NaMn4V3O12 (Im-3)

The starting structure is that of NaMn7O12 (Im-3), with the Mn on one of its sites replaced by V.

Method
VASP relaxed the atoms and the lattice in PBE+U, with PBE PAW potentials (O, Na_pv, V_pv, Mn_pv), a 520 eV cutoff, Gaussian smearing of 0.05 eV, U = 3.25 eV on V d, U = 3.9 eV on Mn d and 4×4×4 k-points along the computed cell's own vectors. r2SCAN was run once at that geometry, with no U, from the same starting spins. The spins are collinear and spin–orbit coupling is left out, so no moment has an orbital part. An atom's moment is the part within a sphere round it, so the atoms' moments needn't add up to the cell's. In a test, such moments on V to Ni lay typically 0.2 to 0.4 μB from measured ordered moments. In a test, a search of spin orders like the one below ended with antiparallel spins for three in four known antiferromagnets, and with parallel ones for seven in eight ferromagnets.

Computing times, on virtual CPUs of a shared server
Method | k-points | Work | Runs | Total CPU time
PBE+U (VASP) | 4×4×4 | 1 cell of 20 atoms, relaxed | 6 | 3.5 h
r2SCAN (VASP) | 4×4×4 | 1 cell of 20 atoms, fixed geometry | 1 | 18 min
A total includes any relaxation, mostly from another method's geometry, and further runs for band edges, spin states, other properties or references, whose cells and meshes can differ.

A machine-learned potential finds that the relaxed structure, once disturbed, distorts and gains about 72 meV per atom or more. In a metal, r2SCAN tends to overstate moments. The PBE+U formation energy is against the pure elements, each relaxed by the same method but with no U on V or Mn. It includes the fitted corrections of Wang et al. (2021) that the Materials Project uses: −0.687 eV for each O, −1.700 eV for each V and −1.668 eV for each Mn. In a test on known compounds, such values lay typically 0.05 eV per atom from measured enthalpies, and over 0.18 in one case of ten. It doesn't show whether the crystal is stable against other compounds.

Structure
The crystal is cubic, Im-3 (No. 204), with a = 7.483 Å. These and the sites are of the conventional cell, and the computed one has 20 atoms.

Element | Site | Position | Spin moment in PBE+U (μB) | Spin moment in r2SCAN (μB)
O | 24g | 0, 0.1860, 0.3140 | −0.09 | −0.03
Na | 2a | 0, 0, 0 | 0.00 | 0.00
V | 6b | 0, 0, 1/2 | 1.85 | 1.76
Mn | 8c | 1/4, 1/4, 1/4 | 3.75 | 3.58

Results
Property | Method and value
Net spin moment of the 20-atom cell | PBE+U gives 20.00 μB, r2SCAN gives 20.00 μB
Formation energy | PBE+U gives −2.083 eV/atom
Volume | PBE+U gives 10.48 Å³ per atom

In PBE+U the state given has parallel spins, and no gap or one of under 0.1 eV. Its spins started with sizes of 3 μB on V and 5 μB on Mn. The crystal was first relaxed from a start with parallel spins, and two other patterns of signs were then tried at that geometry. The first state is the one given. The nearest other had antiparallel spins that don't cancel, with a net moment of 1.98 μB for this cell, and lay 131 meV per atom of Mn or V above it. An order that wasn't tried may lie lower. The relaxation kept the symmetry of the atoms and their starting spins. Any distortions of under 0.02 Å were then averaged out.